Relaxed structures: BaSn3

In BaSn3, a fraction x of the Sn atoms was replaced by Ge. Every composition used one cell of 8 atoms with 6 of these sites, and the atoms and the lattice relaxed.

BaSn3 (P63/mmc), relaxed in LDA:
{"group": "P6_3/mmc", "cell": {"a": 7.141, "c": 5.333}, "sites": [["Ba", "2c", "1/3", "2/3", 0.25], ["Sn", "6h", 0.1427, 0.2855, 0.75]]}

BaGe3 (P63/mmc), relaxed in LDA (doubtful: the k-mesh, or the interpolation on it, may be too coarse):
{"group": "P6_3/mmc", "cell": {"a": 6.652, "c": 5.021}, "sites": [["Ba", "2c", "1/3", "2/3", 0.25], ["Ge", "6h", 0.1284, 0.2567, 0.75]]}
